Computed properties of NdCN2F (Cmcm)

This crystal was modelled from LaCN2F (Cmcm) by replacing La by Nd.

We optimised the atoms and lattice with plane-wave PBEsol in VASP, keeping the symmetry. We then ran the hybrid HSE06 (VASP) on the result.

Computing times, on virtual CPUs of a shared Intel Xeon server
Method | k-points | One run
PBEsol (VASP) | 7×7×3 | 6 min on 6 CPUs
MS1 (VASP) | 7×7×3 | 39 min on 2 CPUs
r2SCAN+SOC (VASP) | 7×7×3 | 52 min on 16 CPUs
M05-2X (VASP) | 4×4×2 | 27 min on 16 CPUs
HSE06 (VASP) | 4×4×2 | 14 min on 16 CPUs
One run is the wall time to compute the 10-atom cell from scratch, at fixed geometry with those k-points, plus any analysis of its bands, orbitals and charges, which differs between methods.

The formation energy's elemental references include diamond-cubic C. PBEsol: Without U the 4f levels lie too near the Fermi level. HSE06: An open 4f shell can settle in one of several states. The spins were started parallel, and another order may lie lower.

The crystal is orthorhombic (Cmcm). Its primitive cell in fractional coordinates:
a, b, c = 4.815, 4.815, 7.568 Å; α, β, γ = 90°, 90°, 135.44°
C 0 0 0
C 0 0 0.5
N 0.8697 0.1303 0.5535
N 0.1303 0.8697 0.4465
N 0.1303 0.8697 0.0535
N 0.8697 0.1303 0.9465
F 0.403 0.597 0.25
F 0.597 0.403 0.75
Nd 0.7319 0.2681 0.25
Nd 0.2681 0.7319 0.75

Band gap (eV): PBEsol gives 0.25, HSE06 gives 3.36
Formation energy (eV/atom): PBEsol gives −1.651
Spin moment per atom (μB): PBEsol gives 0.60, HSE06 gives 0.60
Volume per atom (Å³): PBEsol gives 12.31

The PBEsol gap is so narrow that the bands may be crossed or inverted. M05-2X typically makes a semiconductor's gap 2.1 eV too wide. The hybrid M05-2X in the program VASP disagrees on the band gap, giving 6.41 eV.

At 0 K, the machine-learned potential SevenNet-0 finds no imaginary vibration in a supercell of 80 atoms.